Relaxed structures: HfZrCu2

In HfZrCu2, every Hf atom was replaced by Sc, Ti or Nb. Each began in the structure of HfZrCu2, and the atoms and the lattice relaxed within its symmetry.

HfZrCu2 (P4mm), relaxed in LDA (GPAW):
{"group": "P4mm", "cell": {"a": 3.208, "c": 6.244}, "sites": [["Cu", "1a", 0, 0, 0.5499], ["Cu", "1b", 0.5, 0.5, 0.7418], ["Hf", "1a", 0, 0, 0.9821], ["Zr", "1b", 0.5, 0.5, 0.3008]]}

HfZrCu2 (P4mm), relaxed in MS-B86bl (VASP):
{"group": "P4mm", "cell": {"a": 3.255, "c": 6.361}, "sites": [["Cu", "1a", 0, 0, 0.5518], ["Cu", "1b", 0.5, 0.5, 0.7411], ["Hf", "1a", 0, 0, 0.9816], ["Zr", "1b", 0.5, 0.5, 0.2999]]}

ScZrCu2 (P4mm), relaxed in PBEsol (our DFT code):
{"group": "P4mm", "cell": {"a": 3.235, "c": 6.389}, "sites": [["Cu", "1a", 0, 0, 0.552], ["Cu", "1b", 0.5, 0.5, 0.7376], ["Sc", "1a", 0, 0, 0.9794], ["Zr", "1b", 0.5, 0.5, 0.3055]]}

ScZrCu2 (P4mm), relaxed in LDA (GPAW):
{"group": "P4mm", "cell": {"a": 3.199, "c": 6.303}, "sites": [["Cu", "1a", 0, 0, 0.5523], ["Cu", "1b", 0.5, 0.5, 0.7385], ["Sc", "1a", 0, 0, 0.9788], ["Zr", "1b", 0.5, 0.5, 0.305]]}

ScZrCu2 (P4mm), relaxed in r2SCAN+SOC (our DFT code):
{"group": "P4mm", "cell": {"a": 3.273, "c": 6.426}, "sites": [["Cu", "1a", 0, 0, 0.5525], ["Cu", "1b", 0.5, 0.5, 0.7373], ["Sc", "1a", 0, 0, 0.9787], ["Zr", "1b", 0.5, 0.5, 0.306]]}

ScZrCu2 (P4mm), relaxed in MS-B86bl (VASP):
{"group": "P4mm", "cell": {"a": 3.258, "c": 6.53}, "sites": [["Cu", "1a", 0, 0, 0.5552], ["Cu", "1b", 0.5, 0.5, 0.7336], ["Sc", "1a", 0, 0, 0.9775], ["Zr", "1b", 0.5, 0.5, 0.3082]]}

ScZrCu2 (P4mm), relaxed in HSE06 (our DFT code):
{"group": "P4mm", "cell": {"a": 3.306, "c": 6.424}, "sites": [["Cu", "1a", 0, 0, 0.5492], ["Cu", "1b", 0.5, 0.5, 0.7397], ["Sc", "1a", 0, 0, 0.9826], ["Zr", "1b", 0.5, 0.5, 0.3031]]}

TiZrCu2 (P4mm), relaxed in r2SCAN (our DFT code):
{"group": "P4mm", "cell": {"a": 3.195, "c": 6.157}, "sites": [["Cu", "1a", 0, 0, 0.554], ["Cu", "1b", 0.5, 0.5, 0.7544], ["Ti", "1a", 0, 0, 0.979], ["Zr", "1b", 0.5, 0.5, 0.2872]]}

TiZrCu2 (P4mm), relaxed in PBEsol (our DFT code):
{"group": "P4mm", "cell": {"a": 3.164, "c": 6.125}, "sites": [["Cu", "1a", 0, 0, 0.5533], ["Cu", "1b", 0.5, 0.5, 0.7547], ["Ti", "1a", 0, 0, 0.9797], ["Zr", "1b", 0.5, 0.5, 0.2869]]}

TiZrCu2 (P4mm), relaxed in LDA (GPAW):
{"group": "P4mm", "cell": {"a": 3.13, "c": 6.056}, "sites": [["Cu", "1a", 0, 0, 0.5534], ["Cu", "1b", 0.5, 0.5, 0.7545], ["Ti", "1a", 0, 0, 0.9793], ["Zr", "1b", 0.5, 0.5, 0.2872]]}

TiZrCu2 (P4mm), relaxed in r2SCAN+SOC (our DFT code):
{"group": "P4mm", "cell": {"a": 3.194, "c": 6.159}, "sites": [["Cu", "1a", 0, 0, 0.554], ["Cu", "1b", 0.5, 0.5, 0.7543], ["Ti", "1a", 0, 0, 0.9791], ["Zr", "1b", 0.5, 0.5, 0.2871]]}

TiZrCu2 (P4mm), relaxed in MS-B86bl (VASP):
{"group": "P4mm", "cell": {"a": 3.193, "c": 6.175}, "sites": [["Cu", "1a", 0, 0, 0.5536], ["Cu", "1b", 0.5, 0.5, 0.754], ["Ti", "1a", 0, 0, 0.979], ["Zr", "1b", 0.5, 0.5, 0.2879]]}

TiZrCu2 (P4mm), relaxed in HSE06 (our DFT code):
{"group": "P4mm", "cell": {"a": 3.221, "c": 6.135}, "sites": [["Cu", "1a", 0, 0, 0.5516], ["Cu", "1b", 0.5, 0.5, 0.7557], ["Ti", "1a", 0, 0, 0.9824], ["Zr", "1b", 0.5, 0.5, 0.2848]]}

NbZrCu2 (P4mm), relaxed in PBEsol (our DFT code):
{"group": "P4mm", "cell": {"a": 3.205, "c": 6.147}, "sites": [["Cu", "1a", 0, 0, 0.5519], ["Cu", "1b", 0.5, 0.5, 0.7479], ["Nb", "1a", 0, 0, 0.9804], ["Zr", "1b", 0.5, 0.5, 0.2942]]}

NbZrCu2 (P4mm), relaxed in LDA (GPAW):
{"group": "P4mm", "cell": {"a": 3.17, "c": 6.096}, "sites": [["Cu", "1a", 0, 0, 0.5523], ["Cu", "1b", 0.5, 0.5, 0.7473], ["Nb", "1a", 0, 0, 0.9801], ["Zr", "1b", 0.5, 0.5, 0.2947]]}

NbZrCu2 (P4mm), relaxed in r2SCAN+SOC (our DFT code):
{"group": "P4mm", "cell": {"a": 3.233, "c": 6.18}, "sites": [["Cu", "1a", 0, 0, 0.552], ["Cu", "1b", 0.5, 0.5, 0.748], ["Nb", "1a", 0, 0, 0.98], ["Zr", "1b", 0.5, 0.5, 0.2944]]}

NbZrCu2 (P4mm), relaxed in MS-B86bl (VASP):
{"group": "P4mm", "cell": {"a": 3.219, "c": 6.211}, "sites": [["Cu", "1a", 0, 0, 0.5523], ["Cu", "1b", 0.5, 0.5, 0.7488], ["Nb", "1a", 0, 0, 0.9794], ["Zr", "1b", 0.5, 0.5, 0.2939]]}

NbZrCu2 (P4mm), relaxed in HSE06 (our DFT code):
{"group": "P4mm", "cell": {"a": 3.246, "c": 6.17}, "sites": [["Cu", "1a", 0, 0, 0.5507], ["Cu", "1b", 0.5, 0.5, 0.7489], ["Nb", "1a", 0, 0, 0.982], ["Zr", "1b", 0.5, 0.5, 0.2929]]}

TiZrCu2 (P4mm), held on the lattice of HfZrCu2, relaxed in r2SCAN (our DFT code):
{"group": "P4mm", "cell": {"a": 3.273, "c": 6.346}, "sites": [["Cu", "1a", 0, 0, 0.5545], ["Cu", "1b", 0.5, 0.5, 0.7543], ["Ti", "1a", 0, 0, 0.9785], ["Zr", "1b", 0.5, 0.5, 0.2873]]}

TiZrCu2 (P4mm), held on the lattice of HfZrCu2, relaxed in PBEsol (our DFT code):
{"group": "P4mm", "cell": {"a": 3.24, "c": 6.318}, "sites": [["Cu", "1a", 0, 0, 0.554], ["Cu", "1b", 0.5, 0.5, 0.7543], ["Ti", "1a", 0, 0, 0.9791], ["Zr", "1b", 0.5, 0.5, 0.2871]]}

TiZrCu2 (P4mm), held on the lattice of HfZrCu2, relaxed in LDA (GPAW):
{"group": "P4mm", "cell": {"a": 3.208, "c": 6.244}, "sites": [["Cu", "1a", 0, 0, 0.5543], ["Cu", "1b", 0.5, 0.5, 0.7541], ["Ti", "1a", 0, 0, 0.9785], ["Zr", "1b", 0.5, 0.5, 0.2877]]}

TiZrCu2 (P4mm), held on the lattice of HfZrCu2, relaxed in r2SCAN+SOC (our DFT code):
{"group": "P4mm", "cell": {"a": 3.272, "c": 6.342}, "sites": [["Cu", "1a", 0, 0, 0.5544], ["Cu", "1b", 0.5, 0.5, 0.7543], ["Ti", "1a", 0, 0, 0.9786], ["Zr", "1b", 0.5, 0.5, 0.2872]]}

TiZrCu2 (P4mm), held on the lattice of HfZrCu2, relaxed in MS-B86bl (VASP):
{"group": "P4mm", "cell": {"a": 3.255, "c": 6.361}, "sites": [["Cu", "1a", 0, 0, 0.5535], ["Cu", "1b", 0.5, 0.5, 0.7519], ["Ti", "1a", 0, 0, 0.9799], ["Zr", "1b", 0.5, 0.5, 0.2893]]}

TiZrCu2 (P4mm), held on the lattice of HfZrCu2, relaxed in HSE06 (our DFT code):
{"group": "P4mm", "cell": {"a": 3.311, "c": 6.319}, "sites": [["Cu", "1a", 0, 0, 0.5511], ["Cu", "1b", 0.5, 0.5, 0.7566], ["Ti", "1a", 0, 0, 0.9833], ["Zr", "1b", 0.5, 0.5, 0.2835]]}
